Crystal record: Ni21Sn2P6 (Fm-3m)

The starting structure is Materials Project mp-568562.

VASP relaxed the atoms and the lattice in PBE, with PBE PAW potentials (P, Ni_pv, Sn_d), a 520 eV cutoff, Gaussian smearing of 0.1 eV and 4×4×4 k-points along the computed cell's own vectors. The spins are collinear and spin–orbit coupling is left out, so no moment has an orbital part. An atom's moment is the part within a sphere round it, so the atoms' moments needn't add up to the cell's.

Computing times, on virtual CPUs of a shared server
Method | k-points | Work | Runs | Total CPU time
PBE (VASP) | 4×4×4 | 1 cell of 29 atoms, relaxed | 2 | 81 min
A total includes any relaxation, mostly from another method's geometry, and further runs for band edges, spin states, other properties or references, whose cells and meshes can differ.

The PBE formation energy is against the pure elements, each relaxed by the same method, and has no fitted corrections. In a test on known compounds, such values lay typically 0.05 eV per atom from measured enthalpies, and over 0.18 in one case of ten. It doesn't show whether the crystal is stable against other compounds.

Net spin moment of the 29-atom cell: PBE gives 0.00 μB
Formation energy: PBE gives −0.419 eV/atom
Volume: PBE gives 11.77 Å³ per atom

In PBE the state given has no atom with a moment of 0.1 μB or more, and no gap or one of under 0.1 eV. Its spins started with sizes of 1.5 μB on Ni. The crystal was relaxed from a start with parallel spins. No antiparallel start was tried, and one might keep its moments. The relaxation kept the symmetry of the atoms and their starting spins. Any distortions of under 0.02 Å were then averaged out.

The crystal is cubic, Fm-3m (No. 225), with a = 11.095 Å. These and the sites are of the conventional cell, and the computed one has 29 atoms.

Element | Site | Position | Spin moment in PBE (μB)
P | 24e | 0, 0, 0.2621 | 0.00
Ni | 48h | 0, 0.1740, 0.1740 | 0.00
Ni | 32f | 0.1162, 0.1162, 0.3838 | 0.00
Ni | 4a | 0, 0, 0 | 0.00
Sn | 8c | 1/4, 1/4, 1/4 | 0.00